HfV2SnS8 (Pm)

The starting structure is that of SnS2 (P-3m1), with 1/2 of the Sn replaced by V and 1/4 of the Sn replaced by Hf in one ordered arrangement.

Structure relaxed by r2SCAN+D3(BJ) in our DFT code. Relaxed separately: rVV10 (our DFT code).

Computing times, on virtual CPUs of a shared Intel Xeon server
Method | k-points | One run
r2SCAN+D3(BJ) (our DFT code) | 6×9×3 | 88 s on 6 CPUs
r2SCAN+D3(BJ) (VASP) | 6×9×3 | not given
rVV10 (our DFT code) | 6×9×3 | 3.3 min on 2 CPUs
r2SCAN (our DFT code) | 6×9×3 | 3.1 min on 2 CPUs
HSE06+D3(BJ) (our DFT code) | 6×9×3 | 4.4 min on 12 CPUs
HISS (our DFT code) | 6×9×3 | 4.2 min on 12 CPUs
One run is the wall time to compute the 12-atom cell from scratch, at fixed geometry with those k-points, plus any analysis of its bands, orbitals and charges, which differs between methods.

r2SCAN+D3(BJ) tends to overstate a metal's moments. The formation energy's elemental references include the S8 molecule. The density of states is a broadened average over interpolated bands, and can be 20% or more from the value at the Fermi level itself. Bulk HfV2SnS8 was computed with parallel spins. At its relaxed geometry under rVV10, the lower of two antiparallel starts ends within 15 meV per magnetic atom, so the true order is left open. That test may not hold for r2SCAN+D3(BJ), which finds much larger moments.

The crystal is monoclinic (Pm). Its primitive cell in fractional coordinates:
a, b, c = 5.752, 3.483, 12.061 Å; α, β, γ = 90°, 89.61°, 90°
S 0.75 0 0.831
S 0.2398 0.5 0.9155
S 0.7521 0.5 0.5993
S 0.242 0 0.6859
S 0.7485 0 0.337
S 0.2623 0.5 0.422
S 0.762 0.5 0.0661
S 0.2429 0 0.1473
V 0.9873 0 0.979
V 0.0024 0.5 0.7606
Sn 0.0016 0.5 0.2445
Hf 0.0092 0 0.5117

Property | Method and value
Formation energy (eV/atom) | r2SCAN+D3(BJ) gives −1.109, rVV10 gives −0.978
Spin moment per atom (μB) | r2SCAN+D3(BJ) gives 0.17, rVV10 gives 0.16
Volume per atom (Å³) | r2SCAN+D3(BJ) gives 20.14, rVV10 gives 20.64
Density of states within 0.4 eV of E_F (states/eV per atom) | r2SCAN+D3(BJ) gives 0.36, rVV10 gives 0.47

It has no band gap in r2SCAN+D3(BJ), and the states at the Fermi level are mainly V d and S p. BEEF-vdW in the program VASP disagrees on the volume per atom, giving 22.19 Å³.